Relaxed structures: NbC

One point defect at a time was put into NbC: C vacancy; Nb vacancy. The perfect cell has 32 atoms. Its lattice was held, and the atoms relaxed.

A neutral C vacancy in NbC (Fm-3m), 32-atom cell, relaxed in r2SCAN (VASP):
{"group": "Im-3m", "cell": {"a": 8.962}, "sites": [["C", "6b", 0, 0, 0.5], ["C", "24h", 0, 0.2486, 0.2486], ["Nb", "8c", 0.25, 0.25, 0.25], ["Nb", "12d", 0, 0.25, 0.5], ["Nb", "12e", 0, 0, 0.2631]]}

A neutral C vacancy in NbC (Fm-3m), 32-atom cell, relaxed in PBEsol (GPAW):
{"group": "Im-3m", "cell": {"a": 8.886}, "sites": [["C", "6b", 0, 0, 0.5], ["C", "24h", 0, 0.2487, 0.2487], ["Nb", "8c", 0.25, 0.25, 0.25], ["Nb", "12d", 0, 0.25, 0.5], ["Nb", "12e", 0, 0, 0.2621]]}

A neutral Nb vacancy in NbC (Fm-3m), 32-atom cell, relaxed in r2SCAN (VASP):
{"group": "Im-3m", "cell": {"a": 8.962}, "sites": [["C", "8c", 0.25, 0.25, 0.25], ["C", "12d", 0, 0.25, 0.5], ["C", "12e", 0, 0, 0.2528], ["Nb", "6b", 0, 0, 0.5], ["Nb", "24h", 0, 0.2447, 0.2447]]}

A neutral Nb vacancy in NbC (Fm-3m), 32-atom cell, relaxed in PBEsol (GPAW):
{"group": "Im-3m", "cell": {"a": 8.886}, "sites": [["C", "8c", 0.25, 0.25, 0.25], ["C", "12d", 0, 0.25, 0.5], ["C", "12e", 0, 0, 0.2512], ["Nb", "6b", 0, 0, 0.5], ["Nb", "24h", 0, 0.2456, 0.2456]]}
